Relaxed structures: CoPt2Ni

Biaxial strain was applied to CoPt2Ni in the (010) plane. Positive strain is tensile. Indices refer to the conventional cell of the ordered crystal (Cmmm). On the tetragonal axes of the simpler crystal in which Co and Ni aren't told apart, (010) is of the type {001}. The atoms and the rest of the lattice relaxed, so that the only stress is the imposed one.

CoPt2Ni (Cmmm), -1% biaxial strain in the (010) plane, spin-polarized, relaxed in PBEsol (Quantum ESPRESSO):
{"group": "Cmmm", "cell": {"a": 5.292, "b": 7.302, "c": 2.644}, "sites": [["Co", "2d", 0, 0, 0.5], ["Ni", "2c", 0, 0.5, 0.5], ["Pt", "4e", 0.25, 0.25, 0]]}

CoPt2Ni (Cmmm), +1% biaxial strain in the (010) plane, spin-polarized, relaxed in PBEsol (Quantum ESPRESSO):
{"group": "Cmmm", "cell": {"a": 5.399, "b": 7.135, "c": 2.698}, "sites": [["Co", "2d", 0, 0, 0.5], ["Ni", "2c", 0, 0.5, 0.5], ["Pt", "4e", 0.25, 0.25, 0]]}

CoPt2Ni (Cmmm), +2% biaxial strain in the (010) plane, spin-polarized, relaxed in PBEsol (Quantum ESPRESSO):
{"group": "Cmmm", "cell": {"a": 5.453, "b": 7.049, "c": 2.724}, "sites": [["Co", "2d", 0, 0, 0.5], ["Ni", "2c", 0, 0.5, 0.5], ["Pt", "4e", 0.25, 0.25, 0]]}

CoPt2Ni (Cmmm), +2% biaxial strain in the (010) plane, other dimensions held, spin-polarized, relaxed in PBEsol (Quantum ESPRESSO):
{"group": "Cmmm", "cell": {"a": 5.453, "b": 7.219, "c": 2.724}, "sites": [["Co", "2d", 0, 0, 0.5], ["Ni", "2c", 0, 0.5, 0.5], ["Pt", "4e", 0.25, 0.25, 0]]}
